Crystal record: CaTlSbBr2Cl4 (C2)

CaTlSbBr2Cl4 was built from CaTlSbCl6 (P312) by replacing 33.3% of the Cl by Br in an ordered pattern.

How was it computed?
The geometry is from r2SCAN (our DFT code, 500 eV cutoff) under symmetry constraints. Single-point runs followed with the hybrid HSE06 (our DFT code). Values from PBEsol (our DFT code) follow a separate relaxation.

Computing times, on virtual CPUs of a shared AMD EPYC server
Method | k-points | One run
r2SCAN (our DFT code) | 4×4×4 | 85 s on 1 CPU
PBEsol (our DFT code) | 4×4×4 | 56 s on 1 CPU
MVS (VASP) | 4×4×4 | not given
ωB97X (VASP) | 2×2×2 | not given
HSE06 (our DFT code) | 2×2×2 | 68 s on 1 CPU
One run is the wall time to compute the 9-atom cell from scratch, at fixed geometry with those k-points, plus any analysis of its bands, orbitals and charges, which differs between methods.

Spin-orbit coupling is left out of the properties listed below, though the crystal holds Sb and Tl. The formation energy's elemental references include the Br2 molecule.

What does the calculation predict?
Property | Method and value
Band gap (eV) | r2SCAN gives 3.21, HSE06 gives 3.65, PBEsol gives 2.81
Formation energy (eV/atom) | r2SCAN gives −1.553, PBEsol gives −1.398
Volume per atom (Å³) | r2SCAN gives 34.12, PBEsol gives 33.00
Bulk modulus (GPa) | PBEsol gives 16
Harmonic-mean hole mass (m_e) | r2SCAN gives 1.72, PBEsol gives 1.57

In r2SCAN the gap is indirect; the valence edge is mainly Cl p and Br p. ωB97X typically makes a semiconductor's gap 4.2 eV too wide. The hybrid ωB97X in the program VASP disagrees on the band gap, giving 7.84 eV.

What is known of its stability?
At 0 K, r2SCAN finds a vibration that is very soft or unstable.

Where are the atoms?
data_CaTlSbBr2Cl4
_symmetry_space_group_name_H-M 'C2'
_symmetry_Int_Tables_number 5
_cell_length_a 7.209
_cell_length_b 12.268
_cell_length_c 6.95
_cell_angle_alpha 90
_cell_angle_beta 92.06
_cell_angle_gamma 90
loop_
_atom_site_label
_atom_site_fract_x
_atom_site_fract_y
_atom_site_fract_z
Br1 0.3002 0.3173 0.2515
Cl1 0.1901 0.1841 0.7116
Cl2 0.1433 0.493 0.7137
Ca1 0 0.6627 0.5
Sb1 0 0.3315 0.5
Tl1 0 0.0172 0